Orthorhombic ZrVPt2Si2 from first principles

ZrVPt2Si2 was built from ZrTiPt2Si2 (Pmn21; itself made from ZrPtSi by substitution) by replacing Ti by V.

We optimised the atoms and lattice with plane-wave PBE in VASP, keeping the symmetry. For comparison we relaxed it with the machine-learned potential PET-OMat-S.

Computing times, on virtual CPUs of a shared server
Method | k-points | One run
PBE (VASP) | 9×5×5 | 3.4 min on 8 CPUs
PET-OMat-S | n/a | under 1 s on 1 CPU
One run is the wall time to compute the 12-atom cell from scratch, at fixed geometry with those k-points, plus any analysis of its bands, orbitals and charges, which differs between methods.

The density of states is a broadened average over interpolated bands, and can be 20% or more from the value at the Fermi level itself. The spins were started parallel, and another order may lie lower. A review of the runs doubts the density of states from PBE (VASP), as the average over energy may be far from the value at the Fermi level itself, and can even change the other way.

The crystal is orthorhombic (Pmn21). Its primitive cell in POSCAR format:
ZrVPt2Si2
1.0
3.8821 0 0
0 6.4348 0
0 0 7.4379
Si V Zr Pt
4 2 2 4
Direct
0 0.4776 0.8761
0 0.0013 0.6266
0.5 0.5224 0.3761
0.5 0.9987 0.1266
0.5 0.2817 0.6714
0 0.7183 0.1714
0.5 0.7723 0.8242
0 0.2277 0.3242
0 0.1004 0.9375
0 0.6007 0.5643
0.5 0.8996 0.4375
0.5 0.3993 0.0643

Property | Method and value
Formation energy (eV/atom) | PBE gives −0.888, PET-OMat-S gives −0.875
Spin moment per atom (μB) | PBE gives 0.17
Volume per atom (Å³) | PBE gives 15.48, PET-OMat-S gives 15.48
Bulk modulus (GPa) | PET-OMat-S gives 173
Density of states within 0.4 eV of E_F (states/eV per atom) | PBE gives 0.50

It has no band gap in PBE, and the states at the Fermi level are mainly V d and Pt d.

At 0 K, PET-OMat-S finds no imaginary vibration in a supercell of 48 atoms.